Crystal record: Ba2CoOsO6 (Fm-3m)

This crystal was derived from Ba2CuOsO6 (I4/m) by replacing Cu by Co.

How was it computed?
VASP relaxed the cell in PBEsol, with PBE PAW potentials (O, Co, Ba_sv_GW, Os), a 520 eV cutoff, Gaussian smearing of 0.1 eV. That geometry also served for r2SCAN (GPAW) and the hybrid HSE06 (VASP). A copy was also relaxed with the machine-learned potential SevenNet-0.

Computing times, on virtual CPUs of a shared Intel Xeon server
Method | k-points | One run
PBEsol (VASP) | 8×8×8 | not given
r2SCAN (GPAW) | 8×8×8 | 17 min on 8 CPUs
TM (VASP) | 8×8×8 | not given
HSE06 (VASP) | 5×5×5 | not given
SevenNet-0 | n/a | under 1 s on 1 CPU
One run is the wall time to compute the 10-atom cell from scratch, at fixed geometry with those k-points, plus any analysis of its bands, orbitals and charges, which differs between methods.

PBEsol often misses the gap of magnetic compounds like this one. The density of states is a broadened average over interpolated bands, and can be 20% or more from the value at the Fermi level itself. The spins were started parallel, and another order may lie lower.

What does the calculation predict?
Property | Method and value
Formation energy (eV/atom) | PBEsol gives −1.899
Spin moment per atom (μB) | PBEsol gives 0.40, r2SCAN gives 0.52, HSE06 gives 0.50
Volume per atom (Å³) | PBEsol gives 12.66, SevenNet-0 gives 13.71
Bulk modulus (GPa) | SevenNet-0 gives 95
Density of states at E_F (states/eV per atom) | PBEsol gives 0.83, r2SCAN gives 0.71

It has no band gap in PBEsol, and the states at the Fermi level are mainly Os d, Co d and O p.

What is known of its stability?
At 0 K, SevenNet-0 finds no imaginary vibration in a supercell of 80 atoms.

Where are the atoms?
data_Ba2CoOsO6
_symmetry_space_group_name_H-M 'Fm-3m'
_symmetry_Int_Tables_number 225
_cell_length_a 7.971
_cell_length_b 7.971
_cell_length_c 7.971
_cell_angle_alpha 90
_cell_angle_beta 90
_cell_angle_gamma 90
loop_
_atom_site_label
_atom_site_fract_x
_atom_site_fract_y
_atom_site_fract_z
O1 0 0 0.2563
Co1 0 0 0
Ba1 0.25 0.25 0.25
Os1 0 0 0.5